Relaxed structures: SrHI

The amount of Br in SrHI was varied, by putting it in place of one I atom in cells of 24 and 12 atoms. In each cell the atoms and the lattice relaxed.

SrHI (P4/nmm), relaxed in HSE06+D3 (VASP):
{"group": "P4/nmm", "origin": 2, "cell": {"a": 4.264, "c": 8.883}, "sites": [["H", "2a", 0.25, 0.75, 0], ["I", "2c", 0.25, 0.25, 0.3204], ["Sr", "2c", 0.25, 0.25, 0.8518]]}

SrHI (P4/nmm), relaxed in rVV10 (our DFT code):
{"group": "P4/nmm", "origin": 2, "cell": {"a": 4.307, "c": 8.494}, "sites": [["H", "2a", 0.25, 0.75, 0], ["I", "2c", 0.25, 0.25, 0.3345], ["Sr", "2c", 0.25, 0.25, 0.8458]]}

SrHI (P4/nmm), relaxed in r2SCAN+D3(BJ) (our DFT code):
{"group": "P4/nmm", "origin": 2, "cell": {"a": 4.292, "c": 8.489}, "sites": [["H", "2a", 0.25, 0.75, 0], ["I", "2c", 0.25, 0.25, 0.3298], ["Sr", "2c", 0.25, 0.25, 0.8468]]}

SrHI (P4/nmm), relaxed in optB88-vdW (CP2K):
{"group": "P4/nmm", "origin": 2, "cell": {"a": 4.299, "c": 8.637}, "sites": [["H", "2a", 0.25, 0.75, 0], ["I", "2c", 0.25, 0.25, 0.3303], ["Sr", "2c", 0.25, 0.25, 0.8472]]}

Br substituting for I in SrHI (P4/nmm), 12.5% Br, relaxed in HSE06+D3 (VASP):
{"group": "I4mm", "cell": {"a": 8.49, "c": 17.591}, "sites": [["Br", "2a", 0, 0, 0.3549], ["H", "8d", 0, 0.2508, 0.5005], ["H", "8d", 0, 0.2516, 0.9982], ["I", "2a", 0, 0, 0.8384], ["I", "4b", 0, 0.5, 0.3364], ["I", "8c", 0.2483, 0.2483, 0.1623], ["Sr", "2a", 0, 0, 0.0716], ["Sr", "2a", 0, 0, 0.5753], ["Sr", "4b", 0, 0.5, 0.0747], ["Sr", "8c", 0.2473, 0.2473, 0.4234]]}

Br substituting for I in SrHI (P4/nmm), 12.5% Br, relaxed in rVV10 (our DFT code):
{"group": "I4mm", "cell": {"a": 8.595, "c": 16.716}, "sites": [["Br", "2a", 0, 0, 0.346], ["H", "8d", 0, 0.2494, 0.501], ["H", "8d", 0, 0.2521, 0.9977], ["I", "2a", 0, 0, 0.8316], ["I", "4b", 0, 0.5, 0.3304], ["I", "8c", 0.2466, 0.2466, 0.1699], ["Sr", "2a", 0, 0, 0.073], ["Sr", "2a", 0, 0, 0.5803], ["Sr", "4b", 0, 0.5, 0.0776], ["Sr", "8c", 0.2463, 0.2463, 0.4197]]}

Br substituting for I in SrHI (P4/nmm), 12.5% Br, relaxed in r2SCAN+D3(BJ) (our DFT code):
{"group": "I4mm", "cell": {"a": 8.56, "c": 16.698}, "sites": [["Br", "2a", 0, 0, 0.3489], ["H", "8d", 0, 0.2499, 0.5008], ["H", "8d", 0, 0.2522, 0.9978], ["I", "2a", 0, 0, 0.8339], ["I", "4b", 0, 0.5, 0.3324], ["I", "8c", 0.247, 0.247, 0.1676], ["Sr", "2a", 0, 0, 0.0727], ["Sr", "2a", 0, 0, 0.5794], ["Sr", "4b", 0, 0.5, 0.0774], ["Sr", "8c", 0.2465, 0.2465, 0.4201]]}

Br substituting for I in SrHI (P4/nmm), 12.5% Br, relaxed in optB88-vdW (CP2K):
{"group": "I4mm", "cell": {"a": 8.589, "c": 16.904}, "sites": [["Br", "2a", 0, 0, 0.3469], ["H", "8d", 0, 0.2496, 0.5005], ["H", "8d", 0, 0.2517, 0.9981], ["I", "2a", 0, 0, 0.8332], ["I", "4b", 0, 0.5, 0.3321], ["I", "8c", 0.2472, 0.2472, 0.1679], ["Sr", "2a", 0, 0, 0.0738], ["Sr", "2a", 0, 0, 0.5794], ["Sr", "4b", 0, 0.5, 0.0774], ["Sr", "8c", 0.2472, 0.2472, 0.4204]]}

Br substituting for I in SrHI (P4/nmm), 25% Br, relaxed in HSE06+D3 (VASP):
12
Lattice="-4.2284 4.2284 0 -4.2284 -4.2284 0 4.2284 0 8.6875" pbc="T T T"
Sr -6.343 0 1.308
Sr -2.114 0 1.267
I -4.228 -2.114 2.858
I -4.228 2.114 2.858
I -2.114 0 5.792
Br 2.114 0 6.133
Sr 0 -2.114 7.311
Sr 0 2.114 7.311
H -2.114 -2.095 8.665
H -4.209 0 8.665
H -0.019 0 8.665
H -2.114 2.095 8.665

Br substituting for I in SrHI (P4/nmm), 25% Br, relaxed in rVV10 (our DFT code):
12
Lattice="-4.2853 4.2853 0 -4.2853 -4.2853 0 4.2853 0 8.2376" pbc="T T T"
Sr -6.428 0 1.283
Sr -2.143 0 1.251
I -4.285 -2.143 2.843
I -4.285 2.143 2.843
I -2.143 0 5.416
Br 2.143 0 5.678
Sr 0 -2.143 6.861
Sr 0 2.143 6.861
H -2.143 -2.129 8.217
H -4.272 0 8.217
H -0.014 0 8.217
H -2.143 2.129 8.217

Br substituting for I in SrHI (P4/nmm), 25% Br, relaxed in r2SCAN+D3(BJ) (our DFT code):
12
Lattice="-4.268 4.268 0 -4.268 -4.268 0 4.268 0 8.2154" pbc="T T T"
Sr -2.134 0 1.241
Sr -6.402 0 1.274
I -4.268 -2.134 2.802
I -4.268 2.134 2.802
I -2.134 0 5.429
Br 2.134 0 5.705
Sr 0 -2.134 6.847
Sr 0 2.134 6.847
H -2.134 -2.118 8.194
H -4.252 0 8.194
H -0.016 0 8.194
H -2.134 2.118 8.194

Br substituting for I in SrHI (P4/nmm), 25% Br, relaxed in optB88-vdW (CP2K):
12
Lattice="-4.2938 4.2938 0 -4.2938 -4.2938 0 4.2938 0 8.2375" pbc="T T T"
Sr -6.441 0 1.29
Sr -2.147 0 1.265
I -4.294 -2.147 2.823
I -4.294 2.147 2.823
I -2.147 0 5.434
Br 2.147 0 5.673
Sr 0 -2.147 6.864
Sr 0 2.147 6.864
H -2.147 -2.137 8.215
H -4.284 0 8.215
H -0.01 0 8.215
H -2.147 2.137 8.215
